Crystal record: Mg2SnZnO4 (Amm2)

The starting structure is that of Mg3ZnO4 (Pm-3m), with 1/3 of the Mg replaced by Sn in one ordered arrangement.

Method
We optimised the atoms and lattice with plane-wave PBEsol, keeping the symmetry. We then ran the hybrid HSEsol and r2SCAN on the result. For comparison we relaxed it with the machine-learned potential SevenNet-l3i5.

Computing times, on virtual CPUs of a shared Intel Xeon (Granite Rapids) server
Method | k-points | One run
PBEsol | 9×5×5 | 2.3 min on 2 CPUs
r2SCAN | 9×5×5 | 3 min on 1 CPU
HSEsol | 5×3×3 | 2.1 min on 4 CPUs
SevenNet-l3i5 | n/a | 1.7 s on 1 CPU
One run is the wall time to compute the 16-atom cell from scratch, at fixed geometry with those k-points, plus any analysis of its bands, orbitals and charges, which differs between methods.

A machine-learned potential finds that this structure, once disturbed, distorts and gains at least 91 meV per atom.

Structure
The crystal is orthorhombic (Amm2). Its primitive cell in fractional coordinates:
a, b, c = 3.691, 7.449, 7.449 Å; α, β, γ = 75.3°, 90°, 90°
O 0 0.2093 0.7271
O 0.5 0.5584 0.5584
O 0 0.7942 0.7942
O 0.5 0.4816 0.961
O 0 0.7271 0.2093
O 0.5 0.0103 0.0103
O 0 0.162 0.162
O 0.5 0.961 0.4816
Mg 0.5 0.7248 0.7248
Mg 0.5 0.2702 0.8232
Mg 0 0.9757 0.9757
Mg 0.5 0.8232 0.2702
Zn 0 0.5749 0.0218
Zn 0 0.0218 0.5749
Sn 0 0.459 0.459
Sn 0.5 0.2465 0.2465

Zn has 4 O at 2.01 to 2.06 Å; Sn has 4 O at 2.10 to 2.39 Å.

Stability
At 0 K, SevenNet-l3i5 finds it unstable, with imaginary vibration at the zone centre (down to 129i cm⁻¹).

Properties
Property | PBEsol | HSEsol | SevenNet-l3i5 | r2SCAN
Band gap (eV) | 0.07 | 0.70 | n/a | 0.25
Formation energy (eV/atom) | −1.860 | n/a | −1.821 | n/a
Volume per atom (Å³) | 12.38 | n/a | 12.74 | n/a